Relaxed structures: Cu2CdSnS4

In Cu2CdSnS4, one Cd atom in 4 was replaced by Ti or Te. All runs used one cell of 32 atoms, in which the atoms and the lattice relaxed.

Ti substituting for Cd in Cu2CdSnS4 (I-42m), 1 in 4, spin-polarized, relaxed in r2SCAN (VASP):
{"group": "I-4m2", "cell": {"a": 7.914, "c": 21.591}, "sites": [["Cd", "2b", 0, 0, 0.5], ["Cd", "2c", 0, 0.5, 0.25], ["Cd", "2d", 0, 0.5, 0.75], ["Cu", "16j", 0.2438, 0.2481, 0.1239], ["S", "8i", 0, 0.2274, 0.9326], ["S", "8i", 0, 0.2377, 0.1834], ["S", "8i", 0, 0.2483, 0.6764], ["S", "8i", 0, 0.2584, 0.4289], ["Sn", "4e", 0, 0, 0.2553], ["Sn", "4f", 0, 0.5, 0.5022], ["Ti", "2a", 0, 0, 0]]}

Ti substituting for Cd in Cu2CdSnS4 (I-42m), 1 in 4, spin-polarized, relaxed in PBEsol (GPAW):
{"group": "I-4m2", "cell": {"a": 7.852, "c": 21.456}, "sites": [["Cd", "2b", 0, 0, 0.5], ["Cd", "2c", 0, 0.5, 0.25], ["Cd", "2d", 0, 0.5, 0.75], ["Cu", "16j", 0.2441, 0.2483, 0.1241], ["S", "8i", 0, 0.2257, 0.932], ["S", "8i", 0, 0.2399, 0.1828], ["S", "8i", 0, 0.251, 0.6758], ["S", "8i", 0, 0.2565, 0.4287], ["Sn", "4e", 0, 0, 0.2553], ["Sn", "4f", 0, 0.5, 0.5027], ["Ti", "2a", 0, 0, 0]]}

Te substituting for Cd in Cu2CdSnS4 (I-42m), 1 in 4, relaxed in r2SCAN (VASP):
32
Lattice="5.6351 5.6351 0 5.6311 -5.6311 -0.057 -5.5755 -0.0595 -10.875" pbc="T T T"
Cd 0.081 -0.09 -10.896
Te 5.239 0.388 -10.504
S -1.434 -1.502 -9.413
S 1.493 1.425 -9.413
S 1.61 -4.062 -9.248
S 4.053 -1.619 -9.248
Cu -2.749 -0.047 -8.178
Cu 0.038 2.74 -8.178
Cu -0.006 -2.772 -8.099
Cu 2.763 -0.003 -8.099
S 4.321 1.306 -6.985
S 1.417 4.209 -7.002
S 1.352 -1.361 -6.901
S -1.324 1.315 -6.934
Cd 2.848 -2.857 -5.465
Sn 5.704 -0.077 -5.519
Cd 2.866 2.76 -5.467
Sn 0.009 -0.018 -5.388
S 4.327 -1.386 -3.993
S 7.013 1.299 -3.993
S 1.407 1.336 -3.925
S 4.291 4.219 -3.925
Cu 5.682 -2.836 -2.801
Cu 2.868 -0.068 -2.766
Cu 8.462 -0.056 -2.801
Cu 5.694 2.759 -2.766
S 4.111 -4.12 -1.698
S 1.501 -1.509 -1.676
S 7.118 -1.492 -1.551
S 4.219 1.407 -1.592
Sn 2.753 -2.761 -0.098
Sn 2.883 2.743 -0.05

Te substituting for Cd in Cu2CdSnS4 (I-42m), 1 in 4, relaxed in PBEsol (GPAW):
32
Lattice="5.5699 5.5699 0 5.5558 -5.5558 -0.0646 -5.4988 -0.0711 -10.8769" pbc="T T T"
Cd 0.073 -0.082 -10.891
Te 5.117 0.444 -10.646
S -1.395 -1.449 -9.378
S 1.441 1.386 -9.378
S 1.533 -4.033 -9.256
S 4.025 -1.542 -9.256
Cu -2.734 -0.043 -8.167
Cu 0.035 2.726 -8.167
Cu 0.011 -2.724 -8.111
Cu 2.715 -0.02 -8.111
S 4.261 1.3 -7.043
S 1.417 4.145 -6.992
S 1.361 -1.37 -6.896
S -1.331 1.323 -6.95
Sn 5.618 -0.056 -5.525
Cd 2.852 2.709 -5.486
Cd 2.819 -2.828 -5.443
Sn 0.009 -0.018 -5.392
S 4.254 -1.363 -3.977
S 6.925 1.308 -3.977
S 1.453 1.297 -3.927
S 4.264 4.108 -3.927
Cu 5.678 -2.781 -2.871
Cu 8.342 -0.117 -2.871
Cu 2.814 -0.114 -2.696
Cu 5.675 2.747 -2.696
S 4.057 -4.066 -1.921
S 7.001 -1.44 -1.566
S 4.168 1.394 -1.593
S 1.469 -1.478 -1.514
Sn 2.835 -2.844 -0.059
Sn 2.835 2.726 -0.037
